Relaxed structures: K2CuO2

The outermost plane of Cu on both faces of a (110) film of K2CuO2 was replaced by Co, Ni or Hg. The film has 20 atoms in its cell. They relaxed, at the in-plane lattice that an earlier step gave it.

A (110) film of K2CuO2, about 11 Å thick (on the ordered crystal's own axes), spin-polarized, relaxed in PBEsol:
20
Lattice="5.4705 0 0 -2.7353 6.4363 0 0 0 21.2057" pbc="T T F"
Cu 2.735 0 6.522
K 0 2.08 6.523
K 2.735 4.357 6.523
O 2.735 1.718 6.555
O 0 4.719 6.555
Cu 0 0 9.196
O 0 1.725 9.199
O 2.735 4.711 9.199
K 2.735 2.013 9.267
K 0 4.423 9.267
K 0 2.013 11.939
K 2.735 4.423 11.939
Cu 2.735 0 12.01
O 2.735 1.725 12.007
O 0 4.711 12.007
Cu 0 0 14.684
O 0 1.718 14.65
K 2.735 2.08 14.683
K 0 4.357 14.683
O 2.735 4.719 14.65

A (110) film of K2CuO2, about 11 Å thick (on the ordered crystal's own axes), spin-polarized, relaxed in r2SCAN:
20
Lattice="5.4705 0 0 -2.7353 6.4363 0 0 0 21.2057" pbc="T T F"
Cu 2.735 0 6.457
O 2.735 1.715 6.519
K 0 2.073 6.476
K 2.735 4.363 6.476
O 0 4.721 6.519
Cu 0 0 9.199
O 0 1.722 9.201
K 2.735 2.026 9.238
K 0 4.41 9.238
O 2.735 4.714 9.201
Cu 2.735 0 12.007
O 2.735 1.722 12.004
K 0 2.026 11.968
K 2.735 4.41 11.968
O 0 4.714 12.004
Cu 0 0 14.749
O 0 1.715 14.687
K 2.735 2.073 14.73
K 0 4.363 14.73
O 2.735 4.721 14.687

A (110) film of K2CuO2, about 11 Å thick (on the ordered crystal's own axes), with Co for the outermost Cu, spin-polarized, relaxed in PBEsol:
20
Lattice="5.4705 0 0 -2.7353 6.4363 0 0 0 21.1627" pbc="T T F"
Co 2.735 0 6.475
O 2.735 1.707 6.514
K 0 2.082 6.473
K 2.735 4.355 6.473
O 0 4.729 6.514
Cu 0 0 9.148
O 0 1.724 9.174
K 2.735 2.011 9.236
K 0 4.425 9.236
O 2.735 4.712 9.174
K 0 2.011 11.927
K 2.735 4.425 11.927
Cu 2.735 0 12.015
O 2.735 1.724 11.989
O 0 4.712 11.989
O 0 1.707 14.649
O 2.735 4.729 14.649
Co 0 0 14.688
K 2.735 2.082 14.689
K 0 4.355 14.689

A (110) film of K2CuO2, about 11 Å thick (on the ordered crystal's own axes), with Co for the outermost Cu, spin-polarized, relaxed in r2SCAN:
20
Lattice="5.4705 0 0 -2.7353 6.4363 0 0 0 21.1627" pbc="T T F"
Co 2.735 0 6.406
K 0 2.091 6.428
K 2.735 4.345 6.428
O 2.735 1.707 6.485
O 0 4.729 6.485
Cu 0 0 9.158
O 0 1.721 9.168
K 2.735 2.026 9.217
K 0 4.411 9.217
O 2.735 4.715 9.168
K 0 2.026 11.946
K 2.735 4.411 11.946
Cu 2.735 0 12.004
O 2.735 1.721 11.995
O 0 4.715 11.995
O 0 1.707 14.678
K 2.735 2.091 14.735
K 0 4.345 14.735
O 2.735 4.729 14.678
Co 0 0 14.757

A (110) film of K2CuO2, about 11 Å thick (on the ordered crystal's own axes), with Ni for the outermost Cu, spin-polarized, relaxed in PBEsol:
20
Lattice="5.4705 0 0 -2.7353 6.4363 0 0 0 21.1627" pbc="T T F"
Ni 2.735 0 6.486
O 2.735 1.684 6.514
K 0 2.048 6.478
K 2.735 4.388 6.478
O 0 4.752 6.514
Cu 0 0 9.172
O 0 1.724 9.181
K 2.735 2.001 9.228
K 0 4.435 9.228
O 2.735 4.712 9.181
K 0 2.001 11.935
K 2.735 4.435 11.935
Cu 2.735 0 11.99
O 2.735 1.724 11.982
O 0 4.712 11.982
O 0 1.684 14.649
O 2.735 4.752 14.649
Ni 0 0 14.677
K 2.735 2.048 14.684
K 0 4.388 14.684

A (110) film of K2CuO2, about 11 Å thick (on the ordered crystal's own axes), with Ni for the outermost Cu, spin-polarized, relaxed in r2SCAN:
20
Lattice="5.4705 0 0 -2.7353 6.4363 0 0 0 21.1627" pbc="T T F"
Ni 2.735 0 6.446
K 0 2.062 6.436
K 2.735 4.374 6.436
O 2.735 1.685 6.49
O 0 4.751 6.49
Cu 0 0 9.165
O 0 1.722 9.17
K 2.735 2.017 9.215
K 0 4.419 9.215
O 2.735 4.715 9.17
K 0 2.017 11.947
K 2.735 4.419 11.947
Cu 2.735 0 11.997
O 2.735 1.722 11.993
O 0 4.715 11.993
Ni 0 0 14.717
O 0 1.685 14.673
K 2.735 2.062 14.727
K 0 4.374 14.727
O 2.735 4.751 14.673

A (110) film of K2CuO2, about 11 Å thick (on the ordered crystal's own axes), with Hg for the outermost Cu, spin-polarized, relaxed in PBEsol:
20
Lattice="5.4705 0 0 -2.7353 6.4363 0 0 0 21.1627" pbc="T T F"
Hg 2.735 0 6.433
K 0 2.082 6.434
K 2.735 4.354 6.434
O 2.735 1.938 6.474
O 0 4.498 6.474
Cu 0 0 9.181
O 0 1.718 9.193
K 2.735 2.06 9.216
K 0 4.376 9.216
O 2.735 4.718 9.193
K 0 2.06 11.947
K 2.735 4.376 11.947
Cu 2.735 0 11.982
O 2.735 1.718 11.97
O 0 4.718 11.97
Hg 0 0 14.73
O 0 1.938 14.688
K 2.735 2.082 14.729
K 0 4.354 14.729
O 2.735 4.498 14.688

A (110) film of K2CuO2, about 11 Å thick (on the ordered crystal's own axes), with Hg for the outermost Cu, spin-polarized, relaxed in r2SCAN:
20
Lattice="5.4705 0 0 -2.7353 6.4363 0 0 0 21.1627" pbc="T T F"
Hg 2.735 0 6.408
O 2.735 1.942 6.448
K 0 2.066 6.388
K 2.735 4.37 6.388
O 0 4.494 6.448
Cu 0 0 9.18
O 0 1.715 9.181
K 2.735 2.073 9.197
K 0 4.363 9.197
O 2.735 4.721 9.181
Cu 2.735 0 11.983
O 2.735 1.715 11.982
K 0 2.073 11.966
K 2.735 4.363 11.966
O 0 4.721 11.982
O 0 1.942 14.715
O 2.735 4.494 14.715
Hg 0 0 14.755
K 2.735 2.066 14.774
K 0 4.37 14.774
